Relaxed structures: FeRh3Al2

Biaxial strain was applied to FeRh3Al2 in the (001) plane. Positive strain is tensile. The atoms and the rest of the lattice relaxed, so that the only stress is the imposed one.

FeRh3Al2 (P4/mmm), spin-polarized, relaxed in PBEsol (VASP):
{"group": "P4/mmm", "cell": {"a": 2.955, "c": 8.976}, "sites": [["Al", "2g", 0, 0, 0.3316], ["Fe", "1a", 0, 0, 0], ["Rh", "1d", 0.5, 0.5, 0.5], ["Rh", "2h", 0.5, 0.5, 0.1695]]}

FeRh3Al2 (P4/mmm), spin-polarized, relaxed in LDA (GPAW):
{"group": "P4/mmm", "cell": {"a": 2.936, "c": 8.916}, "sites": [["Al", "2g", 0, 0, 0.331], ["Fe", "1a", 0, 0, 0], ["Rh", "1d", 0.5, 0.5, 0.5], ["Rh", "2h", 0.5, 0.5, 0.1689]]}

FeRh3Al2 (P4/mmm), -0.8% biaxial strain in the (001) plane, spin-polarized, relaxed in PBEsol (VASP):
{"group": "P4/mmm", "cell": {"a": 2.931, "c": 9.057}, "sites": [["Al", "2g", 0, 0, 0.3321], ["Fe", "1a", 0, 0, 0], ["Rh", "1d", 0.5, 0.5, 0.5], ["Rh", "2h", 0.5, 0.5, 0.1703]]}

FeRh3Al2 (P4/mmm), -0.8% biaxial strain in the (001) plane, spin-polarized, relaxed in LDA (GPAW):
{"group": "P4/mmm", "cell": {"a": 2.913, "c": 9.0}, "sites": [["Al", "2g", 0, 0, 0.3315], ["Fe", "1a", 0, 0, 0], ["Rh", "1d", 0.5, 0.5, 0.5], ["Rh", "2h", 0.5, 0.5, 0.1697]]}

FeRh3Al2 (P4/mmm), -1.6% biaxial strain in the (001) plane, spin-polarized, relaxed in PBEsol (VASP):
{"group": "P4/mmm", "cell": {"a": 2.907, "c": 9.143}, "sites": [["Al", "2g", 0, 0, 0.3324], ["Fe", "1a", 0, 0, 0], ["Rh", "1d", 0.5, 0.5, 0.5], ["Rh", "2h", 0.5, 0.5, 0.1711]]}

FeRh3Al2 (P4/mmm), -1.6% biaxial strain in the (001) plane, spin-polarized, relaxed in LDA (GPAW):
{"group": "P4/mmm", "cell": {"a": 2.889, "c": 9.093}, "sites": [["Al", "2g", 0, 0, 0.332], ["Fe", "1a", 0, 0, 0], ["Rh", "1d", 0.5, 0.5, 0.5], ["Rh", "2h", 0.5, 0.5, 0.1706]]}

FeRh3Al2 (P4/mmm), -2.4% biaxial strain in the (001) plane, spin-polarized, relaxed in PBEsol (VASP):
{"group": "P4/mmm", "cell": {"a": 2.884, "c": 9.244}, "sites": [["Al", "2g", 0, 0, 0.3329], ["Fe", "1a", 0, 0, 0], ["Rh", "1d", 0.5, 0.5, 0.5], ["Rh", "2h", 0.5, 0.5, 0.1719]]}

FeRh3Al2 (P4/mmm), -2.4% biaxial strain in the (001) plane, spin-polarized, relaxed in LDA (GPAW) (doubtful: differences from other cells or methods may come from unequal k-meshes, smearings or other settings):
{"group": "P4/mmm", "cell": {"a": 2.866, "c": 9.2}, "sites": [["Al", "2g", 0, 0, 0.3325], ["Fe", "1a", 0, 0, 0], ["Rh", "1d", 0.5, 0.5, 0.5], ["Rh", "2h", 0.5, 0.5, 0.1713]]}

FeRh3Al2 (P4/mmm), -2.4% biaxial strain in the (001) plane, other dimensions held, spin-polarized, relaxed in PBEsol (VASP):
{"group": "P4/mmm", "cell": {"a": 2.884, "c": 8.976}, "sites": [["Al", "2g", 0, 0, 0.3323], ["Fe", "1a", 0, 0, 0], ["Rh", "1d", 0.5, 0.5, 0.5], ["Rh", "2h", 0.5, 0.5, 0.1707]]}

FeRh3Al2 (P4/mmm), -2.4% biaxial strain in the (001) plane, other dimensions held, spin-polarized, relaxed in LDA (GPAW) (doubtful: differences from other cells or methods may come from unequal k-meshes, smearings or other settings):
{"group": "P4/mmm", "cell": {"a": 2.866, "c": 8.916}, "sites": [["Al", "2g", 0, 0, 0.3319], ["Fe", "1a", 0, 0, 0], ["Rh", "1d", 0.5, 0.5, 0.5], ["Rh", "2h", 0.5, 0.5, 0.1701]]}
